Relaxed structures: TaNbTe4

In a sheet of TaNbTe4, every Ta atom was replaced by V, Ru or W. Each began in the structure of TaNbTe4, and the atoms and the in-plane lattice relaxed within its symmetry.

A sheet of TaNbTe4, relaxed in PBEsol (Quantum ESPRESSO):
6
Lattice="6.3284 0 0 0 3.6267 0 0 0 16.6388" pbc="T T F"
Te 4.216 0 6.443
Te 1.062 1.813 6.535
Ta 6.248 0 8.319
Nb 3.235 1.813 8.319
Te 1.062 1.813 10.104
Te 4.216 0 10.196

A sheet of VNbTe4, spin-polarized, relaxed in PBEsol (Quantum ESPRESSO):
6
Lattice="6.179 0 0 0 3.5901 0 0 0 16.6831" pbc="T T F"
Te 4.168 0 6.505
Te 0.98 1.795 6.571
V 6.163 0 8.342
Nb 3.108 1.795 8.342
Te 0.98 1.795 10.112
Te 4.168 0 10.178

A sheet of RuNbTe4, relaxed in PBEsol (Quantum ESPRESSO):
6
Lattice="5.9866 0 0 0 3.6603 0 0 0 16.71" pbc="T T F"
Te 4.026 0 6.454
Te 0.931 1.83 6.705
Ru 5.88 0 8.355
Nb 3.164 1.83 8.355
Te 0.931 1.83 10.005
Te 4.026 0 10.256

A sheet of RuNbTe4, held on the lattice of TaNbTe4, relaxed in PBEsol (Quantum ESPRESSO):
6
Lattice="6.3282 0 0 0 3.6259 0 0 0 16.6388" pbc="T T F"
Te 4.273 0 6.463
Te 0.995 1.813 6.695
Ru 6.198 0 8.319
Nb 3.304 1.813 8.319
Te 0.995 1.813 9.944
Te 4.273 0 10.176
